Relaxed structures: Mg3Cd3S4Te2

One point defect at a time was put into Mg3Cd3S4Te2: Mg vacancy (site 1 of 3); S vacancy (next to 3 Cd and 1 Mg). The perfect cell has 24 atoms. Its lattice was held, and the atoms relaxed.

Mg3Cd3S4Te2 (Pm), relaxed in r2SCAN:
{"group": "Pm", "cell": {"a": 7.31, "b": 4.259, "c": 10.425, "beta": 90.91}, "sites": [["Cd", "1a", 0.3518, 0, 0.6916], ["Cd", "1b", 0.1519, 0.5, 0.3215], ["Cd", "1b", 0.8042, 0.5, 0.6412], ["Mg", "1a", 0.6897, 0, 0.3158], ["Mg", "1a", 0.9981, 0, 0.0194], ["Mg", "1b", 0.5056, 0.5, 0.0094], ["S", "1a", 0.668, 0, 0.0817], ["S", "1b", 0.1682, 0.5, 0.0753], ["S", "1b", 0.5066, 0.5, 0.772], ["S", "1b", 0.8204, 0.5, 0.3954], ["Te", "1a", 0.3489, 0, 0.422], ["Te", "1a", 0.9866, 0, 0.7547]]}

A neutral Mg vacancy (site 1 of 3) in Mg3Cd3S4Te2 (Pm), 24-atom cell, spin-polarized, relaxed in r2SCAN:
23
Lattice="-7.3096 4.2594 -0.0586 7.3096 4.2594 0.0586 -0.0829 -4.2594 -10.4251" pbc="T T T"
Mg 3.522 -2.095 -10.286
Mg 3.522 2.095 -10.286
Mg -0.114 4.259 -10.213
S -1.385 -2.23 -9.719
S -1.385 2.23 -9.719
S -4.979 0 -9.649
S 2.459 0 -9.542
Cd -1.129 -2.126 -7.27
Cd -1.129 2.126 -7.27
Mg -5.093 0 -7.228
Mg 2.194 0 -7.143
S -6.057 2.106 -6.325
S 1.253 2.153 -6.267
Te -2.56 0 -6.07
Te -2.529 4.259 -5.987
Cd -5.955 1.992 -3.767
Cd 1.354 2.267 -3.709
Cd 4.715 4.259 -3.167
Cd -2.532 4.259 -3.143
Te 0.101 0 -2.595
S -3.736 2.127 -2.443
S 3.574 2.132 -2.385
Te 0.097 4.259 -2.102

A neutral Mg vacancy (site 1 of 3) in Mg3Cd3S4Te2 (Pm), 24-atom cell, spin-polarized, relaxed in PBEsol:
23
Lattice="-7.2642 4.2412 -0.0539 7.2642 4.2412 0.0539 -0.0764 -4.2412 -10.338" pbc="T T T"
Mg 3.518 -2.075 -10.205
Mg 3.518 2.075 -10.205
Mg -0.096 4.241 -10.12
S -1.332 -2.183 -9.664
S -1.332 2.183 -9.664
S -4.923 0 -9.579
S 2.429 0 -9.473
Cd -1.108 -2.12 -7.218
Cd -1.108 2.12 -7.218
Mg 2.172 0 -7.078
Mg 2.204 4.241 -7.105
S -6.028 2.091 -6.237
S 1.237 2.151 -6.183
Te -2.521 0 -6.032
Te -2.5 4.241 -5.96
Cd 1.305 2.295 -3.644
Cd 1.305 6.187 -3.644
Cd 4.677 4.241 -3.161
Cd -2.491 4.241 -3.143
Te 0.094 0 -2.58
S -3.718 2.12 -2.452
S 3.546 2.121 -2.398
Te 0.069 4.241 -1.982

A neutral S vacancy (next to 3 Cd and 1 Mg) in Mg3Cd3S4Te2 (Pm), 24-atom cell, relaxed in r2SCAN:
23
Lattice="-7.3096 4.2594 -0.0586 7.3096 4.2594 0.0586 -0.0829 -4.2594 -10.4251" pbc="T T T"
Mg 3.559 -2.13 -10.385
Mg -0.086 0.021 -10.35
Mg -0.086 4.239 -10.35
Mg 3.606 2.13 -9.757
S -1.311 2.13 -9.7
S -1.247 -2.13 -9.612
S -4.966 -0.008 -9.649
S 2.344 0.008 -9.591
Mg 2.154 -0.03 -7.111
Cd -1.157 2.13 -7.127
Mg 2.154 4.29 -7.111
Cd -1.041 -2.13 -6.958
S 1.252 2.13 -6.301
S -5.977 2.13 -6.239
Te -2.611 -0.008 -6.13
Te -2.611 4.267 -6.13
Cd 1.267 2.13 -3.647
Cd -5.253 2.13 -3.505
Cd -2.819 4.059 -3.304
Cd 4.491 4.46 -3.245
Te -0.023 -0.126 -2.686
Te -0.023 4.385 -2.686
S 3.557 2.13 -2.425

A neutral S vacancy (next to 3 Cd and 1 Mg) in Mg3Cd3S4Te2 (Pm), 24-atom cell, relaxed in PBEsol:
23
Lattice="-7.2642 4.2412 -0.0539 7.2642 4.2412 0.0539 -0.0764 -4.2412 -10.338" pbc="T T T"
Mg 3.545 -2.121 -10.296
Mg -0.075 0.023 -10.268
Mg -0.075 4.218 -10.268
Mg 3.606 2.121 -9.68
S -4.923 -0.007 -9.574
S -1.294 2.121 -9.611
S -1.208 -2.121 -9.515
S 2.342 0.007 -9.52
Mg 2.131 -0.027 -7.05
Cd -1.143 2.121 -7.062
Mg 2.131 4.268 -7.05
Cd -1.021 -2.121 -6.894
S -5.934 2.121 -6.151
S 1.237 2.121 -6.222
Te -2.585 -0.009 -6.084
Te -2.585 4.25 -6.084
Cd 1.221 2.121 -3.596
Cd -5.194 2.121 -3.481
Cd -2.804 4.071 -3.285
Cd 4.46 4.411 -3.231
Te -0.026 -0.153 -2.683
Te -0.026 4.394 -2.683
S 3.512 2.121 -2.424
